Relaxed structures: Sn

Films of Sn with (311) faces were cut to different thicknesses. Hydrogen caps every broken bond. The in-plane lattice was held at the bulk's, and all atoms relaxed.

Sn (Fd-3m), relaxed in SCAN+rVV10 (VASP):
{"group": "Fd-3m", "origin": 2, "cell": {"a": 6.532}, "sites": [["Sn", "8a", 0.125, 0.125, 0.125]]}

The (311) surface of Sn (Fd-3m), 5.9 Å film, hydrogen-capped, relaxed in r2SCAN (VASP):
12
Lattice="4.6422 0 0 -2.3211 7.6982 0 0 0 21.4704" pbc="T T F"
H 0 5.575 6.735
H 2.321 0.591 7.231
Sn 0 6.751 7.992
H 2.321 2.738 8.536
Sn 2.321 6.305 9.515
Sn 2.321 3.548 10.056
Sn 0 2.75 11.415
Sn 2.321 7.691 11.955
H 0 3.561 12.935
Sn 0 7.246 13.479
H 0 5.708 14.24
H 2.321 0.723 14.735

The (311) surface of Sn (Fd-3m), 5.9 Å film, hydrogen-capped, relaxed in PBEsol (VASP):
12
Lattice="4.6224 0 0 -2.3112 7.6654 0 0 0 21.4704" pbc="T T F"
H 0 5.754 6.662
H 2.311 0.757 7.448
Sn 0 6.801 8.033
H 2.311 2.703 8.533
Sn 2.311 6.274 9.523
Sn 2.311 3.528 10.054
Sn 0 2.744 11.416
Sn 2.311 7.663 11.948
H 0 3.569 12.937
Sn 0 7.136 13.437
H 0 5.514 14.022
H 2.311 0.518 14.809

The (311) surface of Sn (Fd-3m), 5.9 Å film, hydrogen-capped, relaxed in SCAN+rVV10 (VASP):
12
Lattice="4.6189 0 0 -2.3095 7.6596 0 0 0 21.4704" pbc="T T F"
H 0 5.57 6.742
H 2.309 0.614 7.265
Sn 0 6.731 8.008
H 2.309 2.714 8.539
Sn 2.309 6.272 9.524
Sn 2.309 3.526 10.055
Sn 0 2.741 11.416
Sn 2.309 7.655 11.946
H 0 3.553 12.932
Sn 0 7.196 13.463
H 0 5.653 14.205
H 2.309 0.697 14.728

The (311) surface of Sn (Fd-3m), 7.9 Å film, hydrogen-capped, relaxed in r2SCAN (VASP):
14
Lattice="4.6422 0 0 -2.3211 7.6982 0 0 0 23.4428" pbc="T T F"
H 0 5.525 6.668
H 2.321 0.545 7.147
Sn 0 6.709 7.917
H 2.321 2.667 8.64
Sn 2.321 6.309 9.455
Sn 2.321 3.564 10.118
Sn 0 2.801 11.537
Sn 2.321 7.696 11.906
Sn 0 6.934 13.325
Sn 0 4.189 13.988
H 2.321 0.132 14.803
Sn 2.321 3.789 15.526
H 2.321 2.255 16.296
H 2.321 4.973 16.775

The (311) surface of Sn (Fd-3m), 7.9 Å film, hydrogen-capped, relaxed in PBEsol (VASP):
14
Lattice="4.6224 0 0 -2.3112 7.6654 0 0 0 23.4428" pbc="T T F"
H 0 5.678 6.64
H 2.311 0.701 7.359
Sn 0 6.759 7.985
H 2.311 2.654 8.603
Sn 2.311 6.278 9.492
Sn 2.311 3.536 10.099
Sn 0 2.787 11.515
Sn 0 0.001 11.928
Sn 0 6.917 13.344
Sn 0 4.175 13.95
H 2.311 0.133 14.839
Sn 2.311 3.693 15.458
H 2.311 2.086 16.084
H 2.311 4.775 16.803

The (311) surface of Sn (Fd-3m), 7.9 Å film, hydrogen-capped, relaxed in SCAN+rVV10 (VASP):
14
Lattice="4.6189 0 0 -2.3095 7.6596 0 0 0 23.4428" pbc="T T F"
H 0 5.512 6.704
H 2.309 0.564 7.191
Sn 0 6.689 7.954
H 2.309 2.664 8.629
Sn 2.309 6.283 9.483
Sn 2.309 3.545 10.114
Sn 0 2.785 11.523
Sn 0 0.001 11.92
Sn 0 6.9 13.328
Sn 0 4.162 13.96
H 2.309 0.122 14.813
Sn 2.309 3.756 15.489
H 2.309 2.222 16.252
H 2.309 4.933 16.739

The (311) surface of Sn (Fd-3m), 9.9 Å film, hydrogen-capped, relaxed in r2SCAN (VASP):
16
Lattice="4.6422 0 0 -2.3211 7.6982 0 0 0 25.4152" pbc="T T F"
H 0 5.562 6.727
H 2.321 0.582 7.207
Sn 0 6.747 7.977
H 2.321 2.723 8.547
Sn 2.321 6.319 9.512
Sn 2.321 3.552 10.062
Sn 0 2.803 11.482
Sn 0 0.013 11.973
Sn 0 6.986 13.442
Sn 0 4.195 13.933
Sn 2.321 3.446 15.353
Sn 2.321 0.679 15.903
H 2.321 4.275 16.868
Sn 0 0.252 17.438
H 2.321 6.417 18.209
H 0 1.436 18.688

The (311) surface of Sn (Fd-3m), 9.9 Å film, hydrogen-capped, relaxed in PBEsol (VASP):
16
Lattice="4.6224 0 0 -2.3112 7.6654 0 0 0 25.4152" pbc="T T F"
H 0 5.727 6.668
H 2.311 0.741 7.428
Sn 0 6.789 8.029
H 2.311 2.679 8.552
Sn 2.311 6.281 9.532
Sn 2.311 3.525 10.068
Sn 0 2.789 11.488
Sn 0 0.009 11.977
Sn 0 6.96 13.438
Sn 0 4.18 13.927
Sn 2.311 3.444 15.347
Sn 2.311 0.687 15.883
H 2.311 4.289 16.863
Sn 0 0.179 17.386
H 2.311 6.227 17.987
H 0 1.241 18.747

The (311) surface of Sn (Fd-3m), 9.9 Å film, hydrogen-capped, relaxed in SCAN+rVV10 (VASP):
16
Lattice="4.6189 0 0 -2.3095 7.6596 0 0 0 25.4152" pbc="T T F"
H 0 5.531 6.735
H 2.309 0.584 7.222
Sn 0 6.71 7.984
H 2.309 2.7 8.57
Sn 2.309 6.289 9.516
Sn 2.309 3.536 10.08
Sn 0 2.79 11.49
Sn 0 0.012 11.971
Sn 0 6.951 13.444
Sn 0 4.173 13.925
Sn 2.309 3.427 15.335
Sn 2.309 0.674 15.899
H 2.309 4.263 16.846
Sn 0 0.253 17.431
H 2.309 6.379 18.193
H 0 1.432 18.68
